Relaxed structures: BaPt2P

In BaPt2P, a fraction x of the P atoms was replaced by As. Every composition used one cell of 16 atoms with 4 of these sites, and the atoms and the lattice relaxed.

BaPt2P (Fddd), relaxed in r2SCAN (our DFT code):
{"group": "Fddd", "origin": 2, "cell": {"a": 7.423, "b": 7.425, "c": 15.192}, "sites": [["Ba", "8b", 0.125, 0.125, 0.625], ["P", "8a", 0.125, 0.125, 0.125], ["Pt", "16c", 0, 0, 0]]}

BaPt2P (Fddd), relaxed in PBEsol (our DFT code):
{"group": "Fddd", "origin": 2, "cell": {"a": 7.371, "b": 7.374, "c": 15.117}, "sites": [["Ba", "8b", 0.125, 0.125, 0.625], ["P", "8a", 0.125, 0.125, 0.125], ["Pt", "16c", 0, 0, 0]]}

BaPt2P (Fddd), relaxed in OFR2 (VASP):
{"group": "Fddd", "origin": 2, "cell": {"a": 7.361, "b": 7.367, "c": 15.199}, "sites": [["Ba", "8b", 0.125, 0.125, 0.625], ["P", "8a", 0.125, 0.125, 0.125], ["Pt", "16c", 0, 0, 0]]}

BaPt2P (Fddd), relaxed in r2SCAN+D3(BJ) (our DFT code):
{"group": "Fddd", "origin": 2, "cell": {"a": 7.379, "b": 7.382, "c": 15.168}, "sites": [["Ba", "8b", 0.125, 0.125, 0.625], ["P", "8a", 0.125, 0.125, 0.125], ["Pt", "16c", 0, 0, 0]]}

BaPt2P (Fddd), relaxed in HSE06 (our DFT code):
{"group": "Fddd", "origin": 2, "cell": {"a": 7.435, "b": 7.441, "c": 15.148}, "sites": [["Ba", "8b", 0.125, 0.125, 0.625], ["P", "8a", 0.125, 0.125, 0.125], ["Pt", "16c", 0, 0, 0]]}

Ba4Pt8AsP3 (C222), relaxed in PBEsol (our DFT code):
{"group": "C222", "cell": {"a": 7.37, "b": 15.347, "c": 7.368}, "sites": [["As", "2a", 0, 0, 0], ["Ba", "2b", 0, 0.5, 0], ["Ba", "2d", 0, 0, 0.5], ["Ba", "4k", 0.25, 0.25, 0.2547], ["P", "2c", 0, 0.5, 0.5], ["P", "4k", 0.25, 0.25, 0.7382], ["Pt", "8l", 0.1203, 0.1335, 0.8718], ["Pt", "8l", 0.1287, 0.377, 0.622]]}

Ba4Pt8AsP3 (C222), relaxed in OFR2 (VASP):
{"group": "C222", "cell": {"a": 7.361, "b": 15.424, "c": 7.36}, "sites": [["As", "2a", 0, 0, 0], ["Ba", "2b", 0, 0.5, 0], ["Ba", "2d", 0, 0, 0.5], ["Ba", "4k", 0.25, 0.25, 0.254], ["P", "2c", 0, 0.5, 0.5], ["P", "4k", 0.25, 0.25, 0.7387], ["Pt", "8l", 0.1206, 0.1331, 0.8719], ["Pt", "8l", 0.1283, 0.3769, 0.6222]]}

Ba4Pt8AsP3 (C222), relaxed in r2SCAN+D3(BJ) (our DFT code):
{"group": "C222", "cell": {"a": 7.378, "b": 15.401, "c": 7.374}, "sites": [["As", "2a", 0, 0, 0], ["Ba", "2b", 0, 0.5, 0], ["Ba", "2d", 0, 0, 0.5], ["Ba", "4k", 0.25, 0.25, 0.2539], ["P", "2c", 0, 0.5, 0.5], ["P", "4k", 0.25, 0.25, 0.7393], ["Pt", "8l", 0.1208, 0.1332, 0.8719], ["Pt", "8l", 0.1282, 0.3767, 0.6221]]}

Ba4Pt8AsP3 (C222), relaxed in HSE06 (our DFT code):
{"group": "C222", "cell": {"a": 7.435, "b": 15.373, "c": 7.439}, "sites": [["As", "2a", 0, 0, 0], ["Ba", "2b", 0, 0.5, 0], ["Ba", "2d", 0, 0, 0.5], ["Ba", "4k", 0.25, 0.25, 0.2544], ["P", "2c", 0, 0.5, 0.5], ["P", "4k", 0.25, 0.25, 0.7401], ["Pt", "8l", 0.1214, 0.1327, 0.8719], ["Pt", "8l", 0.1281, 0.3764, 0.622]]}

Ba2Pt4AsP (F222), relaxed in r2SCAN (our DFT code):
{"group": "F222", "cell": {"a": 7.419, "b": 7.421, "c": 15.671}, "sites": [["As", "4a", 0, 0, 0], ["Ba", "4b", 0, 0, 0.5], ["Ba", "4d", 0.25, 0.25, 0.75], ["P", "4c", 0.25, 0.25, 0.25], ["Pt", "16k", 0.1246, 0.1246, 0.1315]]}

Ba2Pt4AsP (F222), relaxed in PBEsol (our DFT code):
{"group": "F222", "cell": {"a": 7.369, "b": 7.372, "c": 15.589}, "sites": [["As", "4a", 0, 0, 0], ["Ba", "4b", 0, 0, 0.5], ["Ba", "4d", 0.25, 0.25, 0.75], ["P", "4c", 0.25, 0.25, 0.25], ["Pt", "16k", 0.1244, 0.1245, 0.1314]]}

Ba2Pt4AsP (F222), relaxed in OFR2 (VASP):
{"group": "F222", "cell": {"a": 7.359, "b": 7.362, "c": 15.662}, "sites": [["As", "4a", 0, 0, 0], ["Ba", "4b", 0, 0, 0.5], ["Ba", "4d", 0.25, 0.25, 0.75], ["P", "4c", 0.25, 0.25, 0.25], ["Pt", "16k", 0.1245, 0.1246, 0.1312]]}

Ba2Pt4AsP (F222), relaxed in r2SCAN+D3(BJ) (our DFT code):
{"group": "F222", "cell": {"a": 7.374, "b": 7.376, "c": 15.647}, "sites": [["As", "4a", 0, 0, 0], ["Ba", "4b", 0, 0, 0.5], ["Ba", "4d", 0.25, 0.25, 0.75], ["P", "4c", 0.25, 0.25, 0.25], ["Pt", "16k", 0.1246, 0.1246, 0.1314]]}

Ba2Pt4AsP (F222), relaxed in HSE06 (our DFT code):
{"group": "F222", "cell": {"a": 7.433, "b": 7.441, "c": 15.616}, "sites": [["As", "4a", 0, 0, 0], ["Ba", "4b", 0, 0, 0.5], ["Ba", "4d", 0.25, 0.25, 0.75], ["P", "4c", 0.25, 0.25, 0.25], ["Pt", "16k", 0.1248, 0.1248, 0.1312]]}

Ba4Pt8As3P (C222), relaxed in PBEsol (our DFT code):
{"group": "C222", "cell": {"a": 7.368, "b": 15.816, "c": 7.365}, "sites": [["As", "2d", 0, 0, 0.5], ["As", "4k", 0.25, 0.25, 0.7644], ["Ba", "2a", 0, 0, 0], ["Ba", "2c", 0, 0.5, 0.5], ["Ba", "4k", 0.25, 0.25, 0.2526], ["P", "2b", 0, 0.5, 0], ["Pt", "8l", 0.1219, 0.1269, 0.6282], ["Pt", "8l", 0.1275, 0.3831, 0.8766]]}

Ba4Pt8As3P (C222), relaxed in OFR2 (VASP):
{"group": "C222", "cell": {"a": 7.357, "b": 15.89, "c": 7.356}, "sites": [["As", "2d", 0, 0, 0.5], ["As", "4k", 0.25, 0.25, 0.7638], ["Ba", "2a", 0, 0, 0], ["Ba", "2c", 0, 0.5, 0.5], ["Ba", "4k", 0.25, 0.25, 0.2525], ["P", "2b", 0, 0.5, 0], ["Pt", "8l", 0.122, 0.1268, 0.6282], ["Pt", "8l", 0.127, 0.3829, 0.8763]]}

Ba4Pt8As3P (C222), relaxed in r2SCAN+D3(BJ) (our DFT code):
{"group": "C222", "cell": {"a": 7.371, "b": 15.879, "c": 7.369}, "sites": [["As", "2d", 0, 0, 0.5], ["As", "4k", 0.25, 0.25, 0.7631], ["Ba", "2a", 0, 0, 0], ["Ba", "2c", 0, 0.5, 0.5], ["Ba", "4k", 0.25, 0.25, 0.2521], ["P", "2b", 0, 0.5, 0], ["Pt", "8l", 0.1224, 0.1266, 0.628], ["Pt", "8l", 0.127, 0.383, 0.8765]]}

Ba4Pt8As3P (C222), relaxed in HSE06 (our DFT code):
{"group": "C222", "cell": {"a": 7.437, "b": 15.844, "c": 7.435}, "sites": [["As", "2d", 0, 0, 0.5], ["As", "4k", 0.25, 0.25, 0.7617], ["Ba", "2a", 0, 0, 0], ["Ba", "2c", 0, 0.5, 0.5], ["Ba", "4k", 0.25, 0.25, 0.2515], ["P", "2b", 0, 0.5, 0], ["Pt", "8l", 0.1228, 0.1262, 0.6279], ["Pt", "8l", 0.127, 0.3824, 0.8772]]}

BaPt2As (Fddd), relaxed in r2SCAN (our DFT code):
{"group": "Fddd", "origin": 2, "cell": {"a": 7.415, "b": 7.418, "c": 16.138}, "sites": [["As", "8a", 0.125, 0.125, 0.125], ["Ba", "8b", 0.125, 0.125, 0.625], ["Pt", "16c", 0, 0, 0]]}

BaPt2As (Fddd), relaxed in PBEsol (our DFT code):
{"group": "Fddd", "origin": 2, "cell": {"a": 7.364, "b": 7.37, "c": 16.06}, "sites": [["As", "8a", 0.125, 0.125, 0.125], ["Ba", "8b", 0.125, 0.125, 0.625], ["Pt", "16c", 0, 0, 0]]}

BaPt2As (Fddd), relaxed in OFR2 (VASP):
{"group": "Fddd", "origin": 2, "cell": {"a": 7.353, "b": 7.363, "c": 16.126}, "sites": [["As", "8a", 0.125, 0.125, 0.125], ["Ba", "8b", 0.125, 0.125, 0.625], ["Pt", "16c", 0, 0, 0]]}

BaPt2As (Fddd), relaxed in r2SCAN+D3(BJ) (our DFT code):
{"group": "Fddd", "origin": 2, "cell": {"a": 7.366, "b": 7.375, "c": 16.118}, "sites": [["As", "8a", 0.125, 0.125, 0.125], ["Ba", "8b", 0.125, 0.125, 0.625], ["Pt", "16c", 0, 0, 0]]}

BaPt2As (Fddd), relaxed in HSE06 (our DFT code):
{"group": "Fddd", "origin": 2, "cell": {"a": 7.434, "b": 7.44, "c": 16.079}, "sites": [["As", "8a", 0.125, 0.125, 0.125], ["Ba", "8b", 0.125, 0.125, 0.625], ["Pt", "16c", 0, 0, 0]]}
